Relaxed structures: CdZn6Se3Te4

Biaxial strain was applied to CdZn6Se3Te4 in the (0001) plane. Positive strain is tensile. Indices refer to the conventional cell of the ordered crystal (R3m). The atoms and the rest of the lattice relaxed, so that the only stress is the imposed one.

CdZn6Se3Te4 (R3m), relaxed in PBEsol (VASP):
{"group": "R3m", "cell": {"a": 4.2, "c": 72.385}, "sites": [["Cd", "3a", 0, 0, 0.0679], ["Se", "3a", 0, 0, 0.3163], ["Se", "3a", 0, 0, 0.6061], ["Se", "3a", 0, 0, 0.896], ["Te", "3a", 0, 0, 0.0297], ["Te", "3a", 0, 0, 0.1833], ["Te", "3a", 0, 0, 0.4676], ["Te", "3a", 0, 0, 0.7521], ["Zn", "3a", 0, 0, 0.2195], ["Zn", "3a", 0, 0, 0.35], ["Zn", "3a", 0, 0, 0.5037], ["Zn", "3a", 0, 0, 0.6399], ["Zn", "3a", 0, 0, 0.7881], ["Zn", "3a", 0, 0, 0.9298]]}

CdZn6Se3Te4 (R3m), +1% biaxial strain in the (0001) plane, relaxed in r2SCAN (VASP):
{"group": "R3m", "cell": {"a": 4.27, "c": 72.424}, "sites": [["Cd", "3a", 0, 0, 0.0681], ["Se", "3a", 0, 0, 0.3162], ["Se", "3a", 0, 0, 0.6061], ["Se", "3a", 0, 0, 0.896], ["Te", "3a", 0, 0, 0.0294], ["Te", "3a", 0, 0, 0.1832], ["Te", "3a", 0, 0, 0.4675], ["Te", "3a", 0, 0, 0.7519], ["Zn", "3a", 0, 0, 0.2196], ["Zn", "3a", 0, 0, 0.35], ["Zn", "3a", 0, 0, 0.5039], ["Zn", "3a", 0, 0, 0.64], ["Zn", "3a", 0, 0, 0.7882], ["Zn", "3a", 0, 0, 0.9299]]}

CdZn6Se3Te4 (R3m), +1% biaxial strain in the (0001) plane, relaxed in PBEsol (VASP):
{"group": "R3m", "cell": {"a": 4.242, "c": 71.904}, "sites": [["Cd", "3a", 0, 0, 0.0681], ["Se", "3a", 0, 0, 0.3163], ["Se", "3a", 0, 0, 0.606], ["Se", "3a", 0, 0, 0.8958], ["Te", "3a", 0, 0, 0.0295], ["Te", "3a", 0, 0, 0.1831], ["Te", "3a", 0, 0, 0.4674], ["Te", "3a", 0, 0, 0.7519], ["Zn", "3a", 0, 0, 0.2196], ["Zn", "3a", 0, 0, 0.3502], ["Zn", "3a", 0, 0, 0.5038], ["Zn", "3a", 0, 0, 0.6401], ["Zn", "3a", 0, 0, 0.7882], ["Zn", "3a", 0, 0, 0.9299]]}

CdZn6Se3Te4 (R3m), +2% biaxial strain in the (0001) plane, relaxed in r2SCAN (VASP):
{"group": "R3m", "cell": {"a": 4.313, "c": 71.993}, "sites": [["Cd", "3a", 0, 0, 0.0683], ["Se", "3a", 0, 0, 0.3161], ["Se", "3a", 0, 0, 0.606], ["Se", "3a", 0, 0, 0.8959], ["Te", "3a", 0, 0, 0.0293], ["Te", "3a", 0, 0, 0.183], ["Te", "3a", 0, 0, 0.4673], ["Te", "3a", 0, 0, 0.7518], ["Zn", "3a", 0, 0, 0.2197], ["Zn", "3a", 0, 0, 0.3502], ["Zn", "3a", 0, 0, 0.504], ["Zn", "3a", 0, 0, 0.64], ["Zn", "3a", 0, 0, 0.7883], ["Zn", "3a", 0, 0, 0.93]]}

CdZn6Se3Te4 (R3m), +2% biaxial strain in the (0001) plane, relaxed in PBEsol (VASP):
{"group": "R3m", "cell": {"a": 4.284, "c": 71.44}, "sites": [["Cd", "3a", 0, 0, 0.0684], ["Se", "3a", 0, 0, 0.3162], ["Se", "3a", 0, 0, 0.6059], ["Se", "3a", 0, 0, 0.8957], ["Te", "3a", 0, 0, 0.0295], ["Te", "3a", 0, 0, 0.1829], ["Te", "3a", 0, 0, 0.4673], ["Te", "3a", 0, 0, 0.7517], ["Zn", "3a", 0, 0, 0.2197], ["Zn", "3a", 0, 0, 0.3504], ["Zn", "3a", 0, 0, 0.5039], ["Zn", "3a", 0, 0, 0.6402], ["Zn", "3a", 0, 0, 0.7883], ["Zn", "3a", 0, 0, 0.93]]}

CdZn6Se3Te4 (R3m), +3% biaxial strain in the (0001) plane, relaxed in r2SCAN (VASP):
{"group": "R3m", "cell": {"a": 4.355, "c": 71.562}, "sites": [["Cd", "3a", 0, 0, 0.0685], ["Se", "3a", 0, 0, 0.3161], ["Se", "3a", 0, 0, 0.6059], ["Se", "3a", 0, 0, 0.8957], ["Te", "3a", 0, 0, 0.0293], ["Te", "3a", 0, 0, 0.1829], ["Te", "3a", 0, 0, 0.4672], ["Te", "3a", 0, 0, 0.7516], ["Zn", "3a", 0, 0, 0.2198], ["Zn", "3a", 0, 0, 0.3505], ["Zn", "3a", 0, 0, 0.5041], ["Zn", "3a", 0, 0, 0.6401], ["Zn", "3a", 0, 0, 0.7884], ["Zn", "3a", 0, 0, 0.93]]}

CdZn6Se3Te4 (R3m), +3% biaxial strain in the (0001) plane, relaxed in PBEsol (VASP):
{"group": "R3m", "cell": {"a": 4.326, "c": 71.011}, "sites": [["Cd", "3a", 0, 0, 0.0686], ["Se", "3a", 0, 0, 0.3161], ["Se", "3a", 0, 0, 0.6058], ["Se", "3a", 0, 0, 0.8956], ["Te", "3a", 0, 0, 0.0294], ["Te", "3a", 0, 0, 0.1828], ["Te", "3a", 0, 0, 0.4671], ["Te", "3a", 0, 0, 0.7516], ["Zn", "3a", 0, 0, 0.2198], ["Zn", "3a", 0, 0, 0.3505], ["Zn", "3a", 0, 0, 0.504], ["Zn", "3a", 0, 0, 0.6403], ["Zn", "3a", 0, 0, 0.7884], ["Zn", "3a", 0, 0, 0.93]]}

CdZn6Se3Te4 (R3m), +3% biaxial strain in the (0001) plane, other dimensions held, relaxed in r2SCAN (VASP):
{"group": "R3m", "cell": {"a": 4.355, "c": 72.862}, "sites": [["Cd", "3a", 0, 0, 0.0685], ["Se", "3a", 0, 0, 0.3164], ["Se", "3a", 0, 0, 0.6061], ["Se", "3a", 0, 0, 0.8958], ["Te", "3a", 0, 0, 0.0295], ["Te", "3a", 0, 0, 0.1829], ["Te", "3a", 0, 0, 0.4673], ["Te", "3a", 0, 0, 0.7518], ["Zn", "3a", 0, 0, 0.2195], ["Zn", "3a", 0, 0, 0.3504], ["Zn", "3a", 0, 0, 0.5038], ["Zn", "3a", 0, 0, 0.64], ["Zn", "3a", 0, 0, 0.7883], ["Zn", "3a", 0, 0, 0.9298]]}

CdZn6Se3Te4 (R3m), +3% biaxial strain in the (0001) plane, other dimensions held, relaxed in PBEsol (VASP):
{"group": "R3m", "cell": {"a": 4.326, "c": 72.385}, "sites": [["Cd", "3a", 0, 0, 0.0685], ["Se", "3a", 0, 0, 0.3164], ["Se", "3a", 0, 0, 0.6061], ["Se", "3a", 0, 0, 0.8958], ["Te", "3a", 0, 0, 0.0296], ["Te", "3a", 0, 0, 0.1828], ["Te", "3a", 0, 0, 0.4672], ["Te", "3a", 0, 0, 0.7517], ["Zn", "3a", 0, 0, 0.2195], ["Zn", "3a", 0, 0, 0.3505], ["Zn", "3a", 0, 0, 0.5038], ["Zn", "3a", 0, 0, 0.6401], ["Zn", "3a", 0, 0, 0.7882], ["Zn", "3a", 0, 0, 0.9298]]}
